Crystal record: Rb6NiGe2O8 (P-1)

The starting structure is that of Cs6NiSi2O8 (P-1), with Cs replaced by Rb, and Si replaced by Ge.

VASP relaxed the atoms and the lattice in PBE+U, with PBE PAW potentials (O, Ni_pv, Ge_d, Rb_sv), a 520 eV cutoff, Gaussian smearing of 0.05 eV, U = 6.2 eV on Ni d and 4×4×3 k-points along the computed cell's own vectors. r2SCAN was run once at that geometry, with no U, from the same starting spins. The spins are collinear and spin–orbit coupling is left out, so no moment has an orbital part. An atom's moment is the part within a sphere round it, so the atoms' moments needn't add up to the cell's. In a test, such moments on V to Ni lay typically 0.2 to 0.4 μB from measured ordered moments.

Computing times, on virtual CPUs of a shared Intel Xeon server
Method | k-points | Work | Runs | Total CPU time
PBE+U (VASP) | 4×4×3 | 1 cell of 17 atoms, relaxed | 4 | 4.2 h
r2SCAN (VASP) | 4×4×3 | 1 cell of 17 atoms, fixed geometry | 1 | 1.9 h
A total includes any relaxation, mostly from another method's geometry, and further runs for band edges, spin states, other properties or references, whose cells and meshes can differ.

The PBE+U formation energy is against the pure elements, each relaxed by the same method but with no U on Ni. It includes the fitted corrections of Wang et al. (2021) that the Materials Project uses: −0.687 eV for each O and −2.541 eV for each Ni. In a test on known compounds, such values lay typically 0.05 eV per atom from measured enthalpies, and over 0.18 in one case of ten. It doesn't show whether the crystal is stable against other compounds.

Net spin moment of the 17-atom cell: PBE+U gives 2.00 μB, r2SCAN gives 0.00 μB
Formation energy: PBE+U gives −1.889 eV/atom
Volume: PBE+U gives 21.04 Å³ per atom

In PBE+U the state given has parallel spins, and a gap at the computed k-points. Its spins started with sizes of 3 μB on Ni. The crystal was relaxed from a start with parallel spins. No other order was tried, so the true one is left open. The relaxation kept the symmetry of the atoms and their starting spins. Any distortions of under 0.02 Å were then averaged out. r2SCAN reached another spin state than PBE+U did.

The crystal is triclinic, P-1 (No. 2), with a = 6.683 Å, b = 7.126 Å, c = 8.086 Å, α = 83.3°, β = 87.0°, γ = 69.3°. These and the sites are of the conventional cell, and the computed one has 17 atoms.

Element | Site | Position | Spin moment in PBE+U (μB) | Spin moment in r2SCAN (μB)
O | 2i | 0.0243, 0.5351, 0.7470 | 0.04 | 0.00
O | 2i | 0.2446, 0.2467, 0.4926 | 0.06 | 0.00
O | 2i | 0.4401, 0.2755, 0.1565 | 0.00 | 0.00
O | 2i | 0.1702, 0.0261, 0.2195 | 0.00 | 0.00
Ni | 1g | 0, 1/2, 1/2 | 1.74 | 0.00
Ge | 2i | 0.2172, 0.2432, 0.2682 | 0.00 | 0.00
Rb | 2i | 0.1949, 0.6973, 0.0248 | 0.00 | 0.00
Rb | 2i | 0.7248, 0.1847, 0.4380 | 0.00 | 0.00
Rb | 2i | 0.3558, 0.1779, 0.8305 | 0.00 | 0.00